Crystal record: WTi2S5Te (P3m1)

WTi2S5Te was built from WMo2S5Te (P3m1; itself made from MoS2 by substitution) by replacing Mo by Ti.

Structure relaxed by rVV10 in our DFT code. Also run on that structure: the hybrid HSEsol (our DFT code). Relaxed separately: r2SCAN+D3(BJ) (VASP).

Computing times, on virtual CPUs of a shared AMD EPYC server
Method | k-points | One run
rVV10 (our DFT code) | 11×11×2 | 79 s on 1 CPU
r2SCAN+D3(BJ) (VASP) | 11×11×2 | not given
TASK (VASP) | 11×11×2 | not given
HSEsol (our DFT code) | 6×6×1 | 1.8 min on 2 CPUs
PBEsol+DMFT (w2dynamics) | 12×12×2 | not given
One run is the wall time to compute the 9-atom cell from scratch, at fixed geometry with those k-points, plus any analysis of its bands, orbitals and charges, which differs between methods. DMFT's k-points and times are for primitive cells, which can have fewer atoms, and one run covers its bands and all the iterations of its loop.

The formation energy's elemental references include the S8 molecule. HSEsol is HSE06's screened hybrid on PBEsol in place of PBE. The density of states is a broadened average over interpolated bands, and can be 20% or more from the value at the Fermi level itself. The spins were started parallel, and another order may lie lower. The geometry comes from the rVV10 functional, which tends to make lattice constants too large, by up to about 3%.

data_WTi2S5Te
_symmetry_space_group_name_H-M 'P3m1'
_symmetry_Int_Tables_number 156
_cell_length_a 3.352
_cell_length_b 3.352
_cell_length_c 18.769
_cell_angle_alpha 90
_cell_angle_beta 90
_cell_angle_gamma 120
loop_
_atom_site_label
_atom_site_fract_x
_atom_site_fract_y
_atom_site_fract_z
S1 0 0 0.7618
S2 0.6667 0.3333 0.9201
S3 0.6667 0.3333 0.0839
S4 0.3333 0.6667 0.2428
S5 0.3333 0.6667 0.4044
Ti1 0.6667 0.3333 0.3234
Ti2 0.3333 0.6667 0.6872
Te1 0 0 0.5763
W1 0 0 0.0021

Property | rVV10 | HSEsol | r2SCAN+D3(BJ)
Formation energy (eV/atom) | −1.007 | n/a | −1.113
Spin moment per atom (μB) | 0.01 | 0.07 | 0.01
Volume per atom (Å³) | 20.29 | n/a | 19.63
Density of states at E_F (states/eV per atom) | 0.64 | n/a | 0.50

It has no band gap in rVV10, and the states at the Fermi level are mainly Ti d. The hybrid HSE06+D3(BJ) in the program VASP has no result, as it failed a test of convergence. Dynamical mean-field theory (PBEsol+DMFT in w2dynamics; U = 3.7 eV and J = 0.57 eV on Ti d; a static U of 3 eV on S p and 2 eV on Te p) describes the paramagnet at 600 K. Such results depend on U and J, and some true Mott insulators stay metals. The paramagnet is a Fermi liquid. It has a mass enhancement of 1.2 and no large unscreened d moment.